Relaxed structures: PrAlO3

In PrAlO3, a fraction x of the Al atoms was replaced by V. Every composition used one cell of 15 atoms with 3 of these sites, and the atoms and the lattice relaxed.

PrAlO3 (Pm-3m), spin-polarized, relaxed in PBEsol (VASP):
{"group": "Pm-3m", "cell": {"a": 3.73}, "sites": [["Al", "1b", 0.5, 0.5, 0.5], ["O", "3c", 0, 0.5, 0.5], ["Pr", "1a", 0, 0, 0]]}

PrVO3 (Pm-3m), spin-polarized, relaxed in PBEsol (VASP):
{"group": "Pm-3m", "cell": {"a": 3.804}, "sites": [["O", "3c", 0, 0.5, 0.5], ["Pr", "1a", 0, 0, 0], ["V", "1b", 0.5, 0.5, 0.5]]}

PrVO3 (started in Pm-3m), spin-polarized, relaxed in r2SCAN (VASP) (doubtful):
{"group": "R-3m", "cell": {"a": 5.479, "c": 6.714}, "sites": [["O", "9e", 0, 0.5, 0], ["Pr", "3a", 0, 0, 0], ["V", "3b", 0, 0, 0.5]]}
